Crystal record: Na2PdI6 (Fm-3m)

This crystal was derived from Rb2PdI6 (Fm-3m) by replacing Rb by Na.

Structure relaxed by PBEsol in our DFT code. Relaxed separately: the machine-learned potential PET-OMat-S, r2SCAN (our DFT code) and PBE (Quantum ESPRESSO).

Computing times, on virtual CPUs of a shared Intel Xeon (Granite Rapids) server
Method | k-points | One run
PBEsol (our DFT code) | 4×4×4 | 48 s on 1 CPU
PBE (Quantum ESPRESSO) | 4×4×4 | not given
r2SCAN (our DFT code) | 4×4×4 | 48 s on 1 CPU
B3LYP (VASP) | 2×2×2 | not given
PET-OMat-S | n/a | under 1 s on 1 CPU
One run is the wall time to compute the 9-atom cell from scratch, at fixed geometry with those k-points, plus any analysis of its bands, orbitals and charges, which differs between methods.

A machine-learned potential finds that this structure, once disturbed, distorts and gains at least 82 meV per atom. The formation energy's elemental references include the I2 molecule.

{"space_group": "Fm-3m (No. 225)", "abc_angstrom": [10.844, 10.844, 10.844], "angles": [90, 90, 90], "sites": [["Na", "8c", 0.25, 0.25, 0.25], ["Pd", "4a", 0, 0, 0], ["I", "24e", 0, 0, 0.2456]]}

Pd has 6 I at 2.66 Å.

Property | Method and value
Formation energy (eV/atom) | PBEsol gives −0.743, PET-OMat-S gives −0.664, r2SCAN gives −0.784
Volume per atom (Å³) | PBEsol gives 35.42, PET-OMat-S gives 38.29, r2SCAN gives 37.74, PBE gives 38.27
Highest TO phonon at Γ (cm⁻¹) | PBEsol gives 214, PET-OMat-S gives 201, r2SCAN gives 206

It has no band gap in PBEsol.

At 0 K, PBEsol finds it unstable, with imaginary vibration at the zone centre (down to 62i cm⁻¹).